Relaxed structures: Al3NP2

One point defect at a time was put into Al3NP2: Al-on-P antisite (site 1 of 2); Al-on-P antisite (site 2 of 2). The perfect cell has 48 atoms. Its lattice was held, and the atoms relaxed.

Al3NP2 (P63mc), relaxed in r2SCAN+D3(BJ):
{"group": "P6_3mc", "cell": {"a": 3.6, "c": 17.813}, "sites": [["Al", "2b", "1/3", "2/3", 0.3498], ["Al", "2b", "1/3", "2/3", 0.6663], ["Al", "2b", "1/3", "2/3", 0.9812], ["N", "2b", "1/3", "2/3", 0.8758], ["P", "2b", "1/3", "2/3", 0.2178], ["P", "2b", "1/3", "2/3", 0.5342]]}

A neutral Al-on-P antisite (site 1 of 2) in Al3NP2 (P63mc), 48-atom cell, relaxed in r2SCAN:
{"group": "P3m1", "cell": {"a": 7.233, "c": 17.873}, "sites": [["Al", "1b", "1/3", "2/3", 0.1351], ["Al", "1b", "1/3", "2/3", 0.2709], ["Al", "1b", "1/3", "2/3", 0.5206], ["Al", "1b", "1/3", "2/3", 0.8372], ["Al", "1c", "2/3", "1/3", 0.0191], ["Al", "1c", "2/3", "1/3", 0.3331], ["Al", "1c", "2/3", "1/3", 0.6527], ["Al", "3d", 0.1603, 0.3206, 0.0149], ["Al", "3d", 0.1612, 0.3225, 0.3416], ["Al", "3d", 0.1679, 0.3358, 0.6516], ["Al", "3d", 0.3204, 0.1602, 0.1476], ["Al", "3d", 0.3336, 0.1668, 0.8315], ["Al", "3d", 0.3371, 0.1686, 0.5225], ["N", "1b", "1/3", "2/3", 0.6256], ["N", "1c", "2/3", "1/3", 0.1236], ["N", "3d", 0.1554, 0.3109, 0.119], ["N", "3d", 0.3369, 0.1684, 0.6271], ["P", "1b", "1/3", "2/3", 0.9715], ["P", "1c", "2/3", "1/3", 0.4661], ["P", "1c", "2/3", "1/3", 0.7821], ["P", "3d", 0.1651, 0.3303, 0.4715], ["P", "3d", 0.1683, 0.3367, 0.783], ["P", "3d", 0.3321, 0.1661, 0.2821], ["P", "3d", 0.3391, 0.1695, 0.9618]]}

A neutral Al-on-P antisite (site 1 of 2) in Al3NP2 (P63mc), 48-atom cell, relaxed in PBEsol:
{"group": "P3m1", "cell": {"a": 7.217, "c": 17.88}, "sites": [["Al", "1b", "1/3", "2/3", 0.1339], ["Al", "1b", "1/3", "2/3", 0.2704], ["Al", "1b", "1/3", "2/3", 0.5211], ["Al", "1b", "1/3", "2/3", 0.8379], ["Al", "1c", "2/3", "1/3", 0.0194], ["Al", "1c", "2/3", "1/3", 0.3334], ["Al", "1c", "2/3", "1/3", 0.6524], ["Al", "3d", 0.1593, 0.3187, 0.3422], ["Al", "3d", 0.1602, 0.3204, 0.0151], ["Al", "3d", 0.1679, 0.3359, 0.6512], ["Al", "3d", 0.3223, 0.1612, 0.1463], ["Al", "3d", 0.3329, 0.1664, 0.8314], ["Al", "3d", 0.338, 0.169, 0.5233], ["N", "1b", "1/3", "2/3", 0.6261], ["N", "1c", "2/3", "1/3", 0.1242], ["N", "3d", 0.1565, 0.313, 0.1196], ["N", "3d", 0.3369, 0.1684, 0.6279], ["P", "1b", "1/3", "2/3", 0.9715], ["P", "1c", "2/3", "1/3", 0.4657], ["P", "1c", "2/3", "1/3", 0.7821], ["P", "3d", 0.1648, 0.3296, 0.4717], ["P", "3d", 0.1688, 0.3376, 0.7827], ["P", "3d", 0.3325, 0.1663, 0.2808], ["P", "3d", 0.3396, 0.1698, 0.9617]]}

A neutral Al-on-P antisite (site 1 of 2) in Al3NP2 (P63mc), 48-atom cell, relaxed in r2SCAN+D3(BJ):
{"group": "P3m1", "cell": {"a": 7.2, "c": 17.813}, "sites": [["Al", "1b", "1/3", "2/3", 0.1347], ["Al", "1b", "1/3", "2/3", 0.2702], ["Al", "1b", "1/3", "2/3", 0.5208], ["Al", "1b", "1/3", "2/3", 0.8376], ["Al", "1c", "2/3", "1/3", 0.0192], ["Al", "1c", "2/3", "1/3", 0.3331], ["Al", "1c", "2/3", "1/3", 0.6527], ["Al", "3d", 0.1602, 0.3204, 0.0148], ["Al", "3d", 0.1617, 0.3235, 0.3417], ["Al", "3d", 0.1678, 0.3357, 0.6515], ["Al", "3d", 0.3213, 0.1607, 0.1476], ["Al", "3d", 0.3334, 0.1667, 0.8315], ["Al", "3d", 0.3371, 0.1685, 0.5226], ["N", "1b", "1/3", "2/3", 0.6259], ["N", "1c", "2/3", "1/3", 0.124], ["N", "3d", 0.156, 0.312, 0.1191], ["N", "3d", 0.3367, 0.1683, 0.6273], ["P", "1b", "1/3", "2/3", 0.9714], ["P", "1c", "2/3", "1/3", 0.466], ["P", "1c", "2/3", "1/3", 0.7821], ["P", "3d", 0.1651, 0.3302, 0.4714], ["P", "3d", 0.1685, 0.3369, 0.7829], ["P", "3d", 0.3318, 0.1659, 0.2819], ["P", "3d", 0.3394, 0.1697, 0.9617]]}

A neutral Al-on-P antisite (site 2 of 2) in Al3NP2 (P63mc), 48-atom cell, relaxed in r2SCAN:
{"group": "P3m1", "cell": {"a": 7.233, "c": 17.873}, "sites": [["Al", "1a", 0, 0, 0.0186], ["Al", "1a", 0, 0, 0.3189], ["Al", "1a", 0, 0, 0.4561], ["Al", "1a", 0, 0, 0.645], ["Al", "1c", "2/3", "1/3", 0.1485], ["Al", "1c", "2/3", "1/3", 0.5219], ["Al", "1c", "2/3", "1/3", 0.8353], ["Al", "3d", 0.0006, 0.5003, 0.3321], ["Al", "3d", 0.0059, 0.5029, 0.6557], ["Al", "3d", 0.1644, 0.3287, 0.8341], ["Al", "3d", 0.1682, 0.3364, 0.1473], ["Al", "3d", 0.173, 0.3459, 0.5259], ["Al", "3d", 0.5002, 0.0005, 0.0173], ["N", "1a", 0, 0, 0.1233], ["N", "1c", "2/3", "1/3", 0.6267], ["N", "3d", 0.1748, 0.3497, 0.6297], ["N", "3d", 0.5006, 0.0012, 0.1222], ["P", "1a", 0, 0, 0.7788], ["P", "1c", "2/3", "1/3", 0.2817], ["P", "1c", "2/3", "1/3", 0.9659], ["P", "3d", 0.1661, 0.3322, 0.9658], ["P", "3d", 0.1706, 0.3413, 0.2779], ["P", "3d", 0.5, 0.0001, 0.7861], ["P", "3d", 0.5007, 0.0015, 0.4657]]}

A neutral Al-on-P antisite (site 2 of 2) in Al3NP2 (P63mc), 48-atom cell, relaxed in PBEsol:
{"group": "P3m1", "cell": {"a": 7.217, "c": 17.88}, "sites": [["Al", "1a", 0, 0, 0.0193], ["Al", "1a", 0, 0, 0.315], ["Al", "1a", 0, 0, 0.4523], ["Al", "1a", 0, 0, 0.6465], ["Al", "1c", "2/3", "1/3", 0.148], ["Al", "1c", "2/3", "1/3", 0.5223], ["Al", "1c", "2/3", "1/3", 0.8354], ["Al", "3d", 0.004, 0.502, 0.6554], ["Al", "3d", 0.1643, 0.3287, 0.8347], ["Al", "3d", 0.1684, 0.3368, 0.1465], ["Al", "3d", 0.1713, 0.3425, 0.5264], ["Al", "3d", 0.5002, 0.0004, 0.3329], ["Al", "3d", 0.5005, 0.001, 0.0176], ["N", "1a", 0, 0, 0.1242], ["N", "1c", "2/3", "1/3", 0.6274], ["N", "3d", 0.1729, 0.3459, 0.6303], ["N", "3d", 0.501, 0.002, 0.1225], ["P", "1a", 0, 0, 0.7795], ["P", "1c", "2/3", "1/3", 0.2815], ["P", "1c", "2/3", "1/3", 0.9655], ["P", "3d", 0.0003, 0.5001, 0.7858], ["P", "3d", 0.1661, 0.3322, 0.966], ["P", "3d", 0.1721, 0.3443, 0.2772], ["P", "3d", 0.5004, 0.0008, 0.4659]]}

A neutral Al-on-P antisite (site 2 of 2) in Al3NP2 (P63mc), 48-atom cell, relaxed in r2SCAN+D3(BJ):
{"group": "P3m1", "cell": {"a": 7.2, "c": 17.813}, "sites": [["Al", "1a", 0, 0, 0.0188], ["Al", "1a", 0, 0, 0.3184], ["Al", "1a", 0, 0, 0.4553], ["Al", "1a", 0, 0, 0.6449], ["Al", "1c", "2/3", "1/3", 0.1485], ["Al", "1c", "2/3", "1/3", 0.5221], ["Al", "1c", "2/3", "1/3", 0.8354], ["Al", "3d", 0.0006, 0.5003, 0.3324], ["Al", "3d", 0.0053, 0.5026, 0.6556], ["Al", "3d", 0.1643, 0.3286, 0.8342], ["Al", "3d", 0.1682, 0.3364, 0.147], ["Al", "3d", 0.1724, 0.3447, 0.5259], ["Al", "3d", 0.5002, 0.0004, 0.0174], ["N", "1a", 0, 0, 0.1236], ["N", "1c", "2/3", "1/3", 0.6271], ["N", "3d", 0.1743, 0.3486, 0.6298], ["N", "3d", 0.5007, 0.0014, 0.1223], ["P", "1a", 0, 0, 0.7787], ["P", "1c", "2/3", "1/3", 0.2817], ["P", "1c", "2/3", "1/3", 0.9659], ["P", "3d", 0.1661, 0.3322, 0.9657], ["P", "3d", 0.1709, 0.3418, 0.2777], ["P", "3d", 0.5001, 0.0001, 0.786], ["P", "3d", 0.5008, 0.0015, 0.4658]]}
